Crystal record: Ba2Pd2SeS3 (C2)

This crystal was built from BaPdS2 (Cmcm) by replacing 25% of the S by Se in an ordered pattern, then rearranging the Se and S atoms into a pattern of space group C2.

Method
r2SCAN: meta-GGA DFT (VASP), gave the structure
HSE06: hybrid DFT (VASP), relaxed for itself
PBEsol: plane-wave DFT (VASP), relaxed for itself

Computing times, on virtual CPUs of a shared Intel Xeon server
Method | k-points | One run
r2SCAN (VASP) | 4×3×3 | not given
r2SCAN (GPAW) | 4×3×3 | 18 min on 8 CPUs
PBEsol (VASP) | 4×3×3 | not given
rSCAN (VASP) | 4×3×3 | not given
HSE06 (VASP) | 3×2×2 | not given
HSE12 (VASP) | 2×2×2 | not given
One run is the wall time to compute the 16-atom cell from scratch, at fixed geometry with those k-points, plus any analysis of its bands, orbitals and charges, which differs between methods. Semilocal runs correct the energies, forces and stresses of HSE06 (VASP) for a coarse k-mesh, and a single run's time leaves them out.

The formation energy's elemental references include the S8 molecule. The HSE06 k-mesh is coarse, which can put its gap about 0.05 eV off.

Structure
data_Ba2Pd2SeS3
_symmetry_space_group_name_H-M 'C2'
_symmetry_Int_Tables_number 5
_cell_length_a 15.699
_cell_length_b 6.905
_cell_length_c 10.801
_cell_angle_alpha 90
_cell_angle_beta 133.46
_cell_angle_gamma 90
loop_
_atom_site_label
_atom_site_fract_x
_atom_site_fract_y
_atom_site_fract_z
Se1 0.3741 0.0096 0.4747
S1 0.124 0.0242 0.03
S2 0.374 0.4882 0.4668
S3 0.1241 0.4917 0.0289
Pd1 0 0.76 0.5
Pd2 0 0.2589 0
Pd3 0.2489 0.2592 0.2481
Ba1 0.1305 0.2461 0.7831
Ba2 0.1185 0.7621 0.2671

Properties
Band gap (eV): r2SCAN gives 0.42, HSE06 gives 1.50, PBEsol gives 0.18
Formation energy (eV/atom): r2SCAN gives −1.428, HSE06 gives −1.426, PBEsol gives −1.262
Volume per atom (Å³): r2SCAN gives 26.56, HSE06 gives 26.60, PBEsol gives 25.39
Harmonic-mean electron mass (m_e): r2SCAN gives 0.534

In r2SCAN the gap is direct in this ordered cell; the valence edge is mainly Pd d; the conduction edge is mainly Pd d and S p. HLE16 in the program VASP disagrees on the harmonic-mean electron mass, giving 0.737 m_e.

Stability
At 0 K, the machine-learned potential MACE-MPA-0+D3(BJ) finds no imaginary vibration in a supercell of 32 atoms.